Crystal record: Y3LuGaB3 (Cm)

This crystal was modelled from YB (Cmcm) by replacing 25% of the Y by Lu in an ordered pattern, then replacing 25% of the B by Ga in an ordered pattern.

Our DFT code relaxed the cell in r2SCAN, with our DFT code's soft PAW datasets, plane waves to 500 eV, Gaussian smearing of 0.1 eV. A copy was also relaxed with PBEsol (our DFT code), the machine-learned potential MACE-MPA-0 and SG4 (VASP).

Computing times, on virtual CPUs of a shared AMD EPYC server
Method | k-points | One run
r2SCAN (our DFT code) | 8×8×6 | 2.1 min on 1 CPU
PBEsol (our DFT code) | 8×8×6 | 84 s on 1 CPU
SG4 (VASP) | 8×8×6 | not given
LAK (VASP) | 8×8×6 | not given
MACE-MPA-0 | n/a | under 1 s on 1 CPU
One run is the wall time to compute the 8-atom cell from scratch, at fixed geometry with those k-points, plus any analysis of its bands, orbitals and charges, which differs between methods.

The cell's proportions changed by 35% as it relaxed. SG4 is a GGA for solids, built on the semiclassical atom's expansion to fourth order. The density of states is a broadened average over interpolated bands, and can be 20% or more from the value at the Fermi level itself.

Property | r2SCAN | PBEsol | MACE-MPA-0 | SG4
Formation energy (eV/atom) | −0.355 | −0.319 | −0.264 | −0.321
Volume per atom (Å³) | 18.35 | 17.72 | 18.64 | 17.79
Bulk modulus (GPa) | n/a | 77 | 58 | n/a
Density of states within 0.4 eV of E_F (states/eV per atom) | 0.60 | 0.69 | n/a | 0.69
Shear modulus (GPa) | n/a | 54 | 35 | n/a
Debye temperature from elasticity (K) | n/a | 369 | 299 | n/a

It has no band gap in r2SCAN.

At 0 K, r2SCAN finds no imaginary vibration at the zone centre, though MACE-MPA-0 finds it unstable, with imaginary vibration in a supercell of 64 atoms (down to 27i cm⁻¹).

Monoclinic, Cm (No. 8), with a = 7.957 Å, b = 7.069 Å, c = 5.587 Å, β = 110.9°
Ga 2a (0.654, 0, 0.113)
B 2a (0.142, 0, 0.067), 4b (0.098, 0.225, 0.899)
Lu 2a (0.817, 0, 0.739)
Y 2a (0.302, 0, 0.723), 4b (0.445, 0.249, 0.280)